Relaxed structures: SrBi2SnO6

In SrBi2SnO6, one Sn atom in 4 was replaced by In or Pb. All runs used one cell of 40 atoms, in which the atoms and the lattice relaxed.

In substituting for Sn in SrBi2SnO6 (R3), 1 in 4, relaxed in r2SCAN (VASP):
{"group": "R3", "cell": {"a": 11.918, "c": 15.44}, "sites": [["Bi", "3a", 0, 0, 0.2226], ["Bi", "3a", 0, 0, 0.7159], ["Bi", "9b", 0.1619, 0.3385, 0.0588], ["Bi", "9b", 0.1627, 0.8242, 0.5499], ["In", "3a", 0, 0, 0.5082], ["O", "9b", 0.005, 0.8415, 0.4436], ["O", "9b", 0.0074, 0.8081, 0.7847], ["O", "9b", 0.0125, 0.6262, 0.6129], ["O", "9b", 0.0139, 0.187, 0.9348], ["O", "9b", 0.0153, 0.1412, 0.6138], ["O", "9b", 0.0354, 0.3556, 0.4522], ["O", "9b", 0.1509, 0.4512, 0.9508], ["O", "9b", 0.1648, 0.1178, 0.1298], ["Sn", "9b", 0.0051, 0.4924, 0.5172], ["Sr", "3a", 0, 0, 0.006], ["Sr", "9b", 0.1608, 0.8202, 0.3316]]}

In substituting for Sn in SrBi2SnO6 (R3), 1 in 4, relaxed in PBEsol (VASP):
{"group": "R3", "cell": {"a": 11.874, "c": 15.253}, "sites": [["Bi", "3a", 0, 0, 0.2201], ["Bi", "3a", 0, 0, 0.7208], ["Bi", "9b", 0.0009, 0.5029, 0.2185], ["Bi", "9b", 0.1659, 0.8318, 0.0575], ["In", "3a", 0, 0, 0.51], ["O", "9b", 0.0026, 0.8104, 0.7852], ["O", "9b", 0.0047, 0.6328, 0.6107], ["O", "9b", 0.0149, 0.1418, 0.6153], ["O", "9b", 0.0226, 0.847, 0.4503], ["O", "9b", 0.0263, 0.3548, 0.4533], ["O", "9b", 0.0298, 0.2017, 0.9429], ["O", "9b", 0.1671, 0.1348, 0.1197], ["O", "9b", 0.1689, 0.4647, 0.9468], ["Sn", "9b", 0.0013, 0.4974, 0.5148], ["Sr", "3a", 0, 0, 0.9999], ["Sr", "9b", 0.1682, 0.3366, 0.3324]]}

Pb substituting for Sn in SrBi2SnO6 (R3), 1 in 4, relaxed in r2SCAN (VASP):
{"group": "R3", "cell": {"a": 12.051, "c": 15.109}, "sites": [["Bi", "3a", 0, 0, 0.2198], ["Bi", "3a", 0, 0, 0.7224], ["Bi", "9b", 0.0004, 0.499, 0.7206], ["Bi", "9b", 0.167, 0.8285, 0.5532], ["O", "9b", 0.0001, 0.6268, 0.6116], ["O", "9b", 0.0011, 0.8007, 0.7855], ["O", "9b", 0.0107, 0.1362, 0.6162], ["O", "9b", 0.03, 0.8534, 0.4507], ["O", "9b", 0.0345, 0.3639, 0.4531], ["O", "9b", 0.0366, 0.2025, 0.9438], ["O", "9b", 0.164, 0.1273, 0.1209], ["O", "9b", 0.164, 0.4603, 0.9475], ["Pb", "3a", 0, 0, 0.5096], ["Sn", "9b", 0.1644, 0.3334, 0.8467], ["Sr", "3a", 0, 0, 0.9995], ["Sr", "9b", 0.1678, 0.8303, 0.3305]]}

Pb substituting for Sn in SrBi2SnO6 (R3), 1 in 4, relaxed in PBEsol (VASP):
{"group": "R3", "cell": {"a": 11.974, "c": 15.12}, "sites": [["Bi", "3a", 0, 0, 0.2206], ["Bi", "3a", 0, 0, 0.7245], ["Bi", "9b", 0.0015, 0.5004, 0.7221], ["Bi", "9b", 0.1669, 0.8293, 0.554], ["O", "9b", 0.0004, 0.8035, 0.785], ["O", "9b", 0.0013, 0.6297, 0.6113], ["O", "9b", 0.0109, 0.1377, 0.6162], ["O", "9b", 0.0286, 0.8517, 0.4507], ["O", "9b", 0.0307, 0.3614, 0.4522], ["O", "9b", 0.0357, 0.2024, 0.9438], ["O", "9b", 0.1645, 0.1332, 0.1192], ["O", "9b", 0.167, 0.4636, 0.9461], ["Pb", "3a", 0, 0, 0.5107], ["Sn", "9b", 0.1654, 0.3337, 0.8467], ["Sr", "3a", 0, 0, 0], ["Sr", "9b", 0.1681, 0.8316, 0.3317]]}
